Zr3TiZnAl3 (Pm)

Zr3TiZnAl3 was derived from Ti4GaAl3 (Pmmm; itself made from TiAl by substitution) by replacing 75% of the Ti by Zr in an ordered pattern, then replacing Ga by Zn.

We optimised the atoms and lattice with plane-wave PBE, keeping the symmetry. For comparison we relaxed it with the machine-learned potential PET-OMat-S.

Computing times, on virtual CPUs of a shared Intel Xeon (Granite Rapids) server
Method | k-points | One run
PBE | 12×6×4 | 3.1 min on 1 CPU
PET-OMat-S | n/a | under 1 s on 1 CPU
One run is the wall time to compute the 8-atom cell from scratch, at fixed geometry with those k-points, plus any analysis of its bands, orbitals and charges, which differs between methods.

The density of states is a broadened average over interpolated bands, and can be 20% or more from the value at the Fermi level itself. In a related crystal, the density of states at E_F still moved on a denser k-mesh.

The crystal is monoclinic (Pm). Its primitive cell in POSCAR format:
Zr3TiZnAl3
1.0
0 3.0048 0
0.008 0 -5.988
-8.1829 0 0.011
Al Zr Ti Zn
3 3 1 1
Direct
0 0.0051 0.9934
0 0.0172 0.5066
0 0.4945 0.9935
0.5 0.7504 0.2541
0.5 0.7491 0.7456
0.5 0.2508 0.2489
0.5 0.2496 0.7517
0 0.4832 0.5064

Property | Method and value
Formation energy (eV/atom) | PBE gives −0.373, PET-OMat-S gives −0.374
Volume per atom (Å³) | PBE gives 18.40, PET-OMat-S gives 18.40
Bulk modulus (GPa) | PET-OMat-S gives 100
Density of states at E_F (states/eV per atom) | PBE gives 0.85

It has no band gap in PBE, and the states at the Fermi level are mainly Zr d and Ti d.

At 0 K, PET-OMat-S finds no imaginary vibration in a supercell of 64 atoms.